Relaxed structures: Cs3Cl2Br

In Cs3Cl2Br, one Cl atom in 8 was replaced by O or Se. All runs used one cell of 24 atoms, in which the atoms and the lattice relaxed.

O substituting for Cl in Cs3Cl2Br (P-3m1), 1 in 8, spin-polarized, relaxed in r2SCAN (VASP):
{"group": "P3m1", "cell": {"a": 9.996, "c": 12.134}, "sites": [["Br", "1c", "2/3", "1/3", 0.5099], ["Br", "3d", 0.1658, 0.3316, 0.5018], ["Cl", "1b", "1/3", "2/3", 0.1522], ["Cl", "3d", 0.3311, 0.1656, 0.1592], ["Cl", "3d", 0.5002, 0.0004, 0.8388], ["Cs", "1a", 0, 0, 0.3227], ["Cs", "1b", "1/3", "2/3", 0.6774], ["Cs", "1c", "2/3", "1/3", 0.0005], ["Cs", "3d", 0, 0.5, 0.3223], ["Cs", "3d", 0.1593, 0.3186, 0.9896], ["Cs", "3d", 0.3183, 0.1592, 0.6878], ["O", "1a", 0, 0, 0.839]]}

O substituting for Cl in Cs3Cl2Br (P-3m1), 1 in 8, spin-polarized, relaxed in PBEsol (Quantum ESPRESSO):
{"group": "P3m1", "cell": {"a": 9.821, "c": 11.949}, "sites": [["Br", "1c", "2/3", "1/3", 0.51], ["Br", "3d", 0.1656, 0.3312, 0.5017], ["Cl", "1b", "1/3", "2/3", 0.1532], ["Cl", "3d", 0.3314, 0.1657, 0.1593], ["Cl", "3d", 0.5, 0.0001, 0.8385], ["Cs", "1a", 0, 0, 0.3228], ["Cs", "1b", "1/3", "2/3", 0.6766], ["Cs", "1c", "2/3", "1/3", 0.0002], ["Cs", "3d", 0.1596, 0.3192, 0.9898], ["Cs", "3d", 0.3184, 0.1592, 0.6874], ["Cs", "3d", 0.5001, 0.0001, 0.3229], ["O", "1a", 0, 0, 0.8386]]}
